Magnetic moments of Nd3Co2Si3 (Cmcm)

The starting structure is that of Sc3Fe2Si3 (Cmcm), with Sc replaced by Nd, and Fe replaced by Co.

Method
VASP relaxed the atoms and the lattice in PBE, with PBE PAW potentials (Si, Co, Nd_3), a 520 eV cutoff, Gaussian smearing of 0.1 eV and 7×7×2 k-points along the computed cell's own vectors. The spins are collinear and spin–orbit coupling is left out, so no moment has an orbital part. An atom's moment is the part within a sphere round it, so the atoms' moments needn't add up to the cell's. In a test, a search of spin orders like the one below ended with antiparallel spins for three in four known antiferromagnets, and with parallel ones for seven in eight ferromagnets.

Computing times, on virtual CPUs of a shared server
Method | k-points | Work | Runs | Total CPU time
PBE (VASP) | 7×7×2 | 1 cell of 16 atoms, relaxed | 6 | 5.8 h
A total includes any relaxation, mostly from another method's geometry, and further runs for band edges, spin states, other properties or references, whose cells and meshes can differ.

The 4f electrons of Nd are frozen in the core, as in Nd³⁺, so no computed moment includes theirs. By Hund's rules the free ion has 3.27 μB, from spin and orbit together, and a crystal's field can lower that. The PBE formation energy is against the pure elements, each relaxed by the same method, and has no fitted corrections. In a test on known compounds, such values lay typically 0.05 eV per atom from measured enthalpies, and over 0.18 in one case of ten. It doesn't show whether the crystal is stable against other compounds.

Structure
The crystal is orthorhombic, Cmcm (No. 63), with a = 4.141 Å, b = 11.041 Å, c = 14.009 Å. These and the sites are of the conventional cell, and the computed one has 16 atoms.

Element | Site | Position | Spin moment in PBE, without the 4f electrons of Nd (μB)
Si | 4c | 0, 0.6727, 1/4 | 0.00
Si | 8f | 0, 0.3658, 0.0421 | 0.01
Co | 8f | 0, 0.2197, 0.5774 | 0.38
Nd | 4c | 0, 0.3621, 1/4 | 0.02
Nd | 8f | 0, 0.0769, 0.1106 | 0.01

Results
Property | Method and value
Net spin moment of the 16-atom cell, without the 4f electrons of Nd | PBE gives 1.75 μB
Formation energy | PBE gives −0.613 eV/atom
Volume | PBE gives 20.02 Å³ per atom

In PBE the state given has parallel spins, and no gap or one of under 0.1 eV. Its spins started with sizes of 2.5 μB on Co. The crystal was first relaxed from a start with parallel spins, and two other patterns of signs were then tried at that geometry. The first state is the one given. The nearest other had no atom with a moment of 0.1 μB or more, with a net moment of 0.00 μB for this cell, and lay 4 meV per atom of Co above it. So small a difference leaves the true order open. The relaxation kept the symmetry of the atoms and their starting spins. Any distortions of under 0.02 Å were then averaged out.